Relaxed structures: WO3

Shear strain was applied to WO3 between [010] and [100]. The strain is the decrease of the right angle between them, in hundredths of a radian. Only the atoms relaxed in the strained cells.

WO3 (P21/c), +1.2% shear strain between [010] and [100], relaxed in PBEsol (VASP) (doubtful: the cells may differ in a second way, such as a distortion that only some of them made, so their differences needn't come from the stated change):
{"group": "P-1", "cell": {"a": 5.313, "b": 5.377, "c": 7.696, "alpha": 89.73, "beta": 89.73, "gamma": 89.06}, "sites": [["O", "2i", 0.0203, 0.0154, 0.7214], ["O", "2i", 0.0207, 0.4851, 0.246], ["O", "2i", 0.2227, 0.7799, 0.0057], ["O", "2i", 0.2763, 0.7201, 0.5057], ["O", "2i", 0.4865, 0.4831, 0.7787], ["O", "2i", 0.4866, 0.0177, 0.254], ["W", "2i", 0.2396, 0.7279, 0.7764], ["W", "2i", 0.2568, 0.7729, 0.2764]]}

WO3 (P21/c), +2.4% shear strain between [010] and [100], relaxed in PBEsol (VASP) (doubtful: the cells may differ in a second way, such as a distortion that only some of them made, so their differences needn't come from the stated change):
{"group": "P-1", "cell": {"a": 7.497, "b": 7.621, "c": 7.696, "alpha": 89.62, "beta": 89.99, "gamma": 88.62}, "sites": [["O", "2i", 0.0015, 0.5134, 0.2199], ["O", "2i", 0.0024, 0.9839, 0.2801], ["O", "2i", 0.2199, 0.007, 0.9943], ["O", "2i", 0.2206, 0.5065, 0.5056], ["O", "2i", 0.2334, 0.2528, 0.2541], ["O", "2i", 0.2368, 0.748, 0.7541], ["O", "2i", 0.2632, 0.752, 0.246], ["O", "2i", 0.2666, 0.2472, 0.7459], ["O", "2i", 0.2795, 0.9935, 0.4945], ["O", "2i", 0.28, 0.493, 0.0057], ["O", "2i", 0.4976, 0.5162, 0.72], ["O", "2i", 0.4985, 0.9866, 0.7802], ["W", "2i", 0.2421, 0.9847, 0.7239], ["W", "2i", 0.2441, 0.4834, 0.7761], ["W", "2i", 0.256, 0.0166, 0.2239], ["W", "2i", 0.2579, 0.5153, 0.2761]]}

WO3 (P21/c), +3.6% shear strain between [010] and [100], relaxed in PBEsol (VASP) (doubtful: the cells may differ in a second way, such as a distortion that only some of them made, so their differences needn't come from the stated change):
{"group": "P-1", "cell": {"a": 7.498, "b": 7.621, "c": 7.696, "alpha": 89.62, "beta": 89.99, "gamma": 87.94}, "sites": [["O", "2i", 0.0015, 0.5092, 0.2181], ["O", "2i", 0.0023, 0.9877, 0.2819], ["O", "2i", 0.2181, 0.0124, 0.9944], ["O", "2i", 0.2186, 0.5119, 0.5054], ["O", "2i", 0.2369, 0.2526, 0.2592], ["O", "2i", 0.2415, 0.7481, 0.7593], ["O", "2i", 0.2585, 0.7519, 0.2407], ["O", "2i", 0.2631, 0.2474, 0.7407], ["O", "2i", 0.2814, 0.9881, 0.4946], ["O", "2i", 0.2819, 0.4875, 0.0056], ["O", "2i", 0.4977, 0.5123, 0.7181], ["O", "2i", 0.4985, 0.9908, 0.782], ["W", "2i", 0.2426, 0.9845, 0.7239], ["W", "2i", 0.244, 0.4834, 0.7761], ["W", "2i", 0.256, 0.0165, 0.2238], ["W", "2i", 0.2574, 0.5155, 0.2761]]}
